Pb5SnSe3S3 (Pmm2)

This crystal was derived from Pb5SnS6 (P4/mmm; itself made from PbS by substitution) by making a 2 + 2 superlattice of S and Se (100) planes ({110} on the underlying cubic axes).

Our DFT code relaxed the cell in r2SCAN, with our DFT code's soft PAW datasets, plane waves to 500 eV, Gaussian smearing of 0.02 eV. A copy was also relaxed with the hybrid HSE06 (our DFT code) and PBEsol (our DFT code).

Computing times, on virtual CPUs of a shared AMD EPYC server
Method | k-points | One run
r2SCAN (our DFT code) | 5×3×1 | 63 s on 2 CPUs
r2SCAN (GPAW) | 5×3×1 | not given
PBEsol (our DFT code) | 5×3×1 | 48 s on 2 CPUs
r2SCAN+rVV10+SOC (our DFT code) | 5×3×1 | 2.2 min on 16 CPUs
HSE06 (our DFT code) | 4×2×1 | 82 s on 4 CPUs
HISS (our DFT code) | 4×2×1 | 92 s on 4 CPUs
One run is the wall time to compute the 24-atom cell from scratch, at fixed geometry with those k-points, plus any analysis of its bands, orbitals and charges, which differs between methods. Semilocal runs correct the energies, forces and stresses of HSE06 (our DFT code) and HISS (our DFT code) for a coarse k-mesh, and a single run's time leaves them out.

Spin-orbit coupling is left out of the properties listed below, though the crystal holds Pb. The formation energy's elemental references include the S8 molecule. The HSE06 k-mesh is coarse, which can put its gap about 0.1 eV off. A review of the runs doubts the volume per atom from r2SCAN (our DFT code), PBEsol (our DFT code) and r2SCAN+rVV10+SOC (our DFT code), as the k-mesh, or the interpolation on it, may be too coarse.

data_Pb5SnSe3S3
_symmetry_space_group_name_H-M 'Pmm2'
_symmetry_Int_Tables_number 25
_cell_length_a 4.282
_cell_length_b 18.012
_cell_length_c 8.634
_cell_angle_alpha 90
_cell_angle_beta 90
_cell_angle_gamma 90
loop_
_atom_site_label
_atom_site_fract_x
_atom_site_fract_y
_atom_site_fract_z
Se1 0 0 0.977
S1 0 0 0.4771
Se2 0.5 0.1639 0.2494
S2 0.5 0.164 0.7465
Se3 0 0.333 0.9967
S3 0 0.3327 0.4995
Se4 0.5 0.5 0.249
S4 0.5 0.5 0.7457
Sn1 0.5 0 0.2726
Sn2 0.5 0 0.7567
Pb1 0 0.1665 0.9961
Pb2 0 0.1655 0.5113
Pb3 0.5 0.3322 0.2625
Pb4 0.5 0.3326 0.7461
Pb5 0 0.5 0.9956
Pb6 0 0.5 0.5102

The polar vibrations of monochalcogenides of Ge, Sn or Pb are sensitive to the pseudopotential, the basis and, with a narrow gap or none, the k-mesh. Under one functional, two programs can differ on them by tens of cm⁻¹, and even on whether the cell is stable, so a difference between methods needn't come from the functional. At 0 K, PBEsol finds it unstable, with imaginary vibration at the zone centre (down to 29i cm⁻¹).

Method | Band gap (eV) | Formation energy (eV/atom) | Volume per atom (Å³) | Harmonic-mean electron mass (m_e)
r2SCAN | 0.25 | −0.653 | 27.75 | n/a
HSE06 | 0.42 | −0.547 | 27.78 | 0.144
PBEsol | 0.00 | −0.550 | 26.63 | n/a

The r2SCAN gap is so narrow that the bands may be crossed or inverted.